ScSb3Se4Te2 (Pm)

The starting structure is that of Sb2Se2Te (R3m), with 1/4 of the Sb replaced by Sc in one ordered arrangement.

Method
Structure relaxed by HSE06+D3 in the program VASP. Also run on that structure: r2SCAN+D3(BJ)-ATM+SOC (our DFT code). Relaxed separately: r2SCAN+D3(BJ) (our DFT code).

Computing times, on virtual CPUs of a shared AMD EPYC server
Method | k-points | One run
HSE06+D3 (VASP) | 4×2×2 | not given
r2SCAN+D3(BJ) (our DFT code) | 6×4×3 | 2.3 min on 1 CPU
MVS (VASP) | 6×4×3 | not given
r2SCAN+D3(BJ)-ATM+SOC (our DFT code) | 6×4×3 | 4.3 min on 2 CPUs
One run is the wall time to compute the 10-atom cell from scratch, at fixed geometry with those k-points, plus any analysis of its bands, orbitals and charges, which differs between methods. Semilocal runs correct the energies, forces and stresses of HSE06+D3 (VASP) for a coarse k-mesh, and a single run's time leaves them out.

HSE06+D3 (VASP): In tests on layered crystals, this functional mostly had a layer's own lattice within 1%, but put the layers 2 to 3% too far apart. The HSE06+D3 k-mesh is coarse, which can put its gap about 0.05 eV off.

Structure
The crystal is monoclinic (Pm). Its primitive cell in POSCAR format:
ScSb3Se4Te2
1.0
0 -4.0327 0
7.0757 0 -0.0112
-2.3741 0 9.8806
Sc Se Sb Te
1 4 3 2
Direct
0 0.6199 0.8383
0 0.984 0.0029
0 0.2398 0.6837
0.5 0.5184 0.9979
0.5 0.726 0.6896
0 0.4027 0.2103
0.5 0.1012 0.8186
0.5 0.8873 0.184
0 0.7919 0.3717
0.5 0.287 0.3775

Sc has 6 Se at 2.72 to 2.79 Å.

Stability
At 0 K, the machine-learned potential SevenNet-0+D3(BJ) finds no imaginary vibration in a supercell of 80 atoms.

Properties
Property | HSE06+D3 | r2SCAN+D3(BJ) | r2SCAN+D3(BJ)-ATM+SOC
Band gap (eV) | 1.03 | 0.80 | 0.66
Formation energy (eV/atom) | n/a | −0.647 | n/a
Volume per atom (Å³) | 28.18 | 28.20 | n/a
Harmonic-mean electron mass (m_e) | n/a | 0.366 | 0.306
Harmonic-mean hole mass (m_e) | n/a | 0.22 | 0.22